Relaxed structures: AgBr

In AgBr, a fraction x of the Br atoms was replaced by I. Every composition used one cell of 8 atoms with 4 of these sites, and the atoms and the lattice relaxed.

AgBr (Fm-3m), relaxed in AM05 (Quantum ESPRESSO):
{"group": "Fm-3m", "cell": {"a": 5.711}, "sites": [["Ag", "4a", 0, 0, 0], ["Br", "4b", 0, 0, 0.5]]}

AgBr (Fm-3m), relaxed in vdW-DF2 (SIESTA):
{"group": "Fm-3m", "cell": {"a": 6.068}, "sites": [["Ag", "4a", 0, 0, 0], ["Br", "4b", 0, 0, 0.5]]}

Ag4IBr3 (Pm-3m), relaxed in PBEsol (VASP):
{"group": "Pm-3m", "cell": {"a": 5.759}, "sites": [["Ag", "1a", 0, 0, 0], ["Ag", "3c", 0, 0.5, 0.5], ["Br", "3d", 0, 0, 0.5], ["I", "1b", 0.5, 0.5, 0.5]]}

Ag4IBr3 (Pm-3m), relaxed in vdW-DF2 (SIESTA):
{"group": "Pm-3m", "cell": {"a": 6.161}, "sites": [["Ag", "1a", 0, 0, 0], ["Ag", "3c", 0, 0.5, 0.5], ["Br", "3d", 0, 0, 0.5], ["I", "1b", 0.5, 0.5, 0.5]]}

Ag2IBr (P4/mmm), relaxed in AM05 (Quantum ESPRESSO):
{"group": "P4/mmm", "cell": {"a": 4.175, "c": 5.819}, "sites": [["Ag", "1a", 0, 0, 0], ["Ag", "1d", 0.5, 0.5, 0.5], ["Br", "1c", 0.5, 0.5, 0], ["I", "1b", 0, 0, 0.5]]}

Ag2IBr (P4/mmm), relaxed in vdW-DF2 (SIESTA):
{"group": "P4/mmm", "cell": {"a": 4.433, "c": 6.209}, "sites": [["Ag", "1a", 0, 0, 0], ["Ag", "1d", 0.5, 0.5, 0.5], ["Br", "1c", 0.5, 0.5, 0], ["I", "1b", 0, 0, 0.5]]}

Ag4I3Br (Pm-3m), relaxed in vdW-DF2 (SIESTA):
{"group": "Pm-3m", "cell": {"a": 6.332}, "sites": [["Ag", "1b", 0.5, 0.5, 0.5], ["Ag", "3d", 0, 0, 0.5], ["Br", "1a", 0, 0, 0], ["I", "3c", 0, 0.5, 0.5]]}

AgI (Fm-3m), relaxed in AM05 (Quantum ESPRESSO):
{"group": "Fm-3m", "cell": {"a": 6.014}, "sites": [["Ag", "4a", 0, 0, 0], ["I", "4b", 0, 0, 0.5]]}

AgI (Fm-3m), relaxed in vdW-DF2 (SIESTA):
{"group": "Fm-3m", "cell": {"a": 6.409}, "sites": [["Ag", "4a", 0, 0, 0], ["I", "4b", 0, 0, 0.5]]}
